ZrAlNi6 (P4/mmm)

This crystal was modelled from TiCoNi6 (P4/mmm) by replacing Ti by Zr, then replacing Co by Al.

The geometry is from r2SCAN (500 eV cutoff) under symmetry constraints. Values from the hybrid HISS and PBEsol follow a separate relaxation.

Computing times, on virtual CPUs of a shared AMD EPYC server
Method | k-points | One run
r2SCAN | 8×8×11 | 67 s on 1 CPU
PBEsol | 8×8×11 | 43 s on 1 CPU
r2SCAN+rVV10 | 8×8×11 | 43 s on 1 CPU
HISS | 7×7×9 | 39 s on 8 CPUs
PBEsol+DMFT (w2dynamics) | 12×8×8 | not given
One run is the wall time to compute the 8-atom cell from scratch, at fixed geometry with those k-points, plus any analysis of its bands, orbitals and charges, which differs between methods. DMFT's k-points and times are for primitive cells, which can have fewer atoms, and one run covers its bands and all the iterations of its loop.

The properties listed below are for a state with no moment on Ni. HISS tends to make a metal's bands too wide and its moments too large, so a GGA is often nearer to measurement. HISS is a doubly range-separated hybrid on PBE, with exact exchange only at middle range. The density of states is a broadened average over interpolated bands, and can be 20% or more from the value at the Fermi level itself.

The crystal is tetragonal (P4/mmm). Its primitive cell in JSON:
{"lattice_angstrom": [[5.1232, 0.0, 0.0], [0.0, 5.1232, 0.0], [0.0, 0.0, 3.6209]], "species": ["Zr", "Al", "Ni", "Ni", "Ni", "Ni", "Ni", "Ni"], "fractional": [[0.0, 0.0, 0.0], [0.5, 0.5, 0.0], [0.0, 0.5, 0.0], [0.5, 0.0, 0.0], [0.2593, 0.2593, 0.5], [0.7407, 0.7407, 0.5], [0.7407, 0.2593, 0.5], [0.2593, 0.7407, 0.5]]}

Property | Method and value
Formation energy (eV/atom) | r2SCAN gives −0.402, PBEsol gives −0.450
Volume per atom (Å³) | r2SCAN gives 11.88, HISS gives 11.69, PBEsol gives 11.76
Bulk modulus (GPa) | r2SCAN gives 194, PBEsol gives 197
Density of states at E_F (states/eV per atom) | r2SCAN gives 0.79, HISS gives 0.28, PBEsol gives 0.81
Shear modulus (GPa) | r2SCAN gives 83, PBEsol gives 85
Debye temperature from elasticity (K) | r2SCAN gives 463, PBEsol gives 469

It has no band gap in r2SCAN, and the states at the Fermi level are mainly Ni d. It has none in HISS either. Dynamical mean-field theory (PBEsol+DMFT in w2dynamics; U = 8.5 eV and J = 0.93 eV on Ni d) describes the paramagnet at 600 K. Such results depend on U and J. The paramagnet is a Fermi liquid. It has a mass enhancement of 1.5 and no large unscreened d moment.

At 0 K, PBEsol finds no imaginary vibration at the zone centre.